Relaxed structures: FeIr5

One point defect at a time was put into FeIr5: Fe vacancy; Ir vacancy (site 1 of 3); Ir vacancy (site 2 of 3). The perfect cell has 48 atoms. Its lattice was held, and the atoms relaxed.

FeIr5 (Cmmm), spin-polarized, relaxed in r2SCAN:
{"group": "Cmmm", "cell": {"a": 3.835, "b": 11.447, "c": 3.814}, "sites": [["Fe", "2a", 0, 0, 0], ["Ir", "2c", 0, 0.5, 0.5], ["Ir", "4i", 0, 0.3326, 0], ["Ir", "4j", 0, 0.1639, 0.5]]}

FeIr5 (Cmmm), spin-polarized, relaxed in PBEsol:
{"group": "Cmmm", "cell": {"a": 3.795, "b": 11.345, "c": 3.783}, "sites": [["Fe", "2a", 0, 0, 0], ["Ir", "2c", 0, 0.5, 0.5], ["Ir", "4i", 0, 0.3342, 0], ["Ir", "4j", 0, 0.1634, 0.5]]}

A neutral Fe vacancy in FeIr5 (Cmmm), 48-atom cell, spin-polarized, relaxed in r2SCAN:
{"group": "Fmmm", "cell": {"a": 7.67, "b": 15.255, "c": 22.895}, "sites": [["Fe", "4b", 0, 0, 0.5], ["Fe", "8d", 0.25, 0, 0.25], ["Fe", "8f", 0.25, 0.25, 0.25], ["Fe", "8h", 0, 0.2485, 0.5], ["Ir", "8i", 0, 0, 0.1652], ["Ir", "8i", 0, 0, 0.3346], ["Ir", "16j", 0.25, 0.25, 0.0834], ["Ir", "16m", 0, 0.1239, 0.0812], ["Ir", "16m", 0, 0.125, 0.2503], ["Ir", "16m", 0, 0.1252, 0.418], ["Ir", "16m", 0, 0.2491, 0.1656], ["Ir", "16n", 0.2485, 0, 0.0834], ["Ir", "16o", 0.2491, 0.1239, 0], ["Ir", "32p", 0.25, 0.125, 0.168]]}

A neutral Fe vacancy in FeIr5 (Cmmm), 48-atom cell, spin-polarized, relaxed in PBEsol:
{"group": "Fmmm", "cell": {"a": 7.591, "b": 15.133, "c": 22.69}, "sites": [["Fe", "4b", 0, 0, 0.5], ["Fe", "8d", 0.25, 0, 0.25], ["Fe", "8f", 0.25, 0.25, 0.25], ["Fe", "8h", 0, 0.2496, 0.5], ["Ir", "8i", 0, 0, 0.1659], ["Ir", "8i", 0, 0, 0.3334], ["Ir", "16j", 0.25, 0.25, 0.0829], ["Ir", "16m", 0, 0.1241, 0.0809], ["Ir", "16m", 0, 0.1251, 0.4181], ["Ir", "16m", 0, 0.1252, 0.2502], ["Ir", "16m", 0, 0.2495, 0.1666], ["Ir", "16n", 0.2489, 0, 0.0827], ["Ir", "16o", 0.2489, 0.1252, 0.5], ["Ir", "32p", 0.2497, 0.1249, 0.1683]]}

A neutral Ir vacancy (site 1 of 3) in FeIr5 (Cmmm), 48-atom cell, spin-polarized, relaxed in r2SCAN:
{"group": "Fmmm", "cell": {"a": 7.67, "b": 15.255, "c": 22.895}, "sites": [["Fe", "16m", 0, 0.1253, 0.2497], ["Fe", "16o", 0.2441, 0.1219, 0.5], ["Ir", "4a", 0, 0, 0], ["Ir", "8d", 0.25, 0, 0.25], ["Ir", "8f", 0.25, 0.25, 0.25], ["Ir", "8h", 0, 0.2477, 0.5], ["Ir", "8i", 0, 0, 0.1665], ["Ir", "8i", 0, 0, 0.333], ["Ir", "16j", 0.25, 0.25, 0.0814], ["Ir", "16m", 0, 0.1239, 0.4157], ["Ir", "16m", 0, 0.1259, 0.083], ["Ir", "16m", 0, 0.2493, 0.3324], ["Ir", "16n", 0.2482, 0, 0.4181], ["Ir", "32p", 0.2493, 0.1251, 0.1662]]}

A neutral Ir vacancy (site 1 of 3) in FeIr5 (Cmmm), 48-atom cell, spin-polarized, relaxed in PBEsol:
{"group": "Fmmm", "cell": {"a": 7.591, "b": 15.133, "c": 22.69}, "sites": [["Fe", "16m", 0, 0.1256, 0.2496], ["Fe", "16o", 0.2467, 0.1229, 0.5], ["Ir", "4a", 0, 0, 0], ["Ir", "8d", 0.25, 0, 0.25], ["Ir", "8f", 0.25, 0.25, 0.25], ["Ir", "8h", 0, 0.2471, 0.5], ["Ir", "8i", 0, 0, 0.1671], ["Ir", "8i", 0, 0, 0.3328], ["Ir", "16j", 0.25, 0.25, 0.0813], ["Ir", "16m", 0, 0.1235, 0.4173], ["Ir", "16m", 0, 0.1256, 0.0826], ["Ir", "16m", 0, 0.2494, 0.3321], ["Ir", "16n", 0.2468, 0, 0.4192], ["Ir", "32p", 0.2496, 0.125, 0.1669]]}

A neutral Ir vacancy (site 2 of 3) in FeIr5 (Cmmm), 48-atom cell, spin-polarized, relaxed in r2SCAN:
{"group": "Fmm2", "cell": {"a": 7.67, "b": 15.255, "c": 22.895}, "sites": [["Fe", "4a", 0, 0, 0.4983], ["Fe", "4a", 0, 0, 0.9984], ["Fe", "8b", 0.25, 0.25, 0.2498], ["Fe", "8c", 0, 0.2491, 0.999], ["Fe", "8d", 0.2448, 0, 0.752], ["Ir", "4a", 0, 0, 0.1665], ["Ir", "4a", 0, 0, 0.3341], ["Ir", "4a", 0, 0, 0.6679], ["Ir", "8b", 0.25, 0.25, 0.0837], ["Ir", "8b", 0.25, 0.25, 0.4169], ["Ir", "8c", 0, 0.1238, 0.9172], ["Ir", "8c", 0, 0.1245, 0.25], ["Ir", "8c", 0, 0.1245, 0.5821], ["Ir", "8c", 0, 0.125, 0.4179], ["Ir", "8c", 0, 0.1255, 0.7509], ["Ir", "8c", 0, 0.1257, 0.0826], ["Ir", "8c", 0, 0.2494, 0.6667], ["Ir", "8c", 0, 0.2495, 0.8335], ["Ir", "8d", 0.2482, 0, 0.9145], ["Ir", "8d", 0.25, 0, 0.5838], ["Ir", "16e", 0.246, 0.1245, 0.8323], ["Ir", "16e", 0.249, 0.1244, 0.9999], ["Ir", "16e", 0.2498, 0.1248, 0.168]]}

A neutral Ir vacancy (site 2 of 3) in FeIr5 (Cmmm), 48-atom cell, spin-polarized, relaxed in PBEsol:
{"group": "Fmm2", "cell": {"a": 7.591, "b": 15.133, "c": 22.69}, "sites": [["Fe", "4a", 0, 0, 0.0013], ["Fe", "4a", 0, 0, 0.5019], ["Fe", "8b", 0.25, 0.25, 0.2501], ["Fe", "8c", 0, 0.2494, 0.5009], ["Fe", "8d", 0.2469, 0, 0.7486], ["Ir", "4a", 0, 0, 0.1667], ["Ir", "4a", 0, 0, 0.3327], ["Ir", "4a", 0, 0, 0.8319], ["Ir", "8b", 0.25, 0.25, 0.0826], ["Ir", "8b", 0.25, 0.25, 0.417], ["Ir", "8c", 0, 0.1237, 0.5828], ["Ir", "8c", 0, 0.1237, 0.7488], ["Ir", "8c", 0, 0.1245, 0.25], ["Ir", "8c", 0, 0.1248, 0.9182], ["Ir", "8c", 0, 0.1251, 0.0818], ["Ir", "8c", 0, 0.1256, 0.4177], ["Ir", "8c", 0, 0.2493, 0.8323], ["Ir", "8c", 0, 0.2497, 0.6673], ["Ir", "8d", 0.2478, 0, 0.5844], ["Ir", "8d", 0.2498, 0, 0.417], ["Ir", "16e", 0.2456, 0.124, 0.6681], ["Ir", "16e", 0.2487, 0.1249, 0.5001], ["Ir", "16e", 0.25, 0.1249, 0.8316]]}
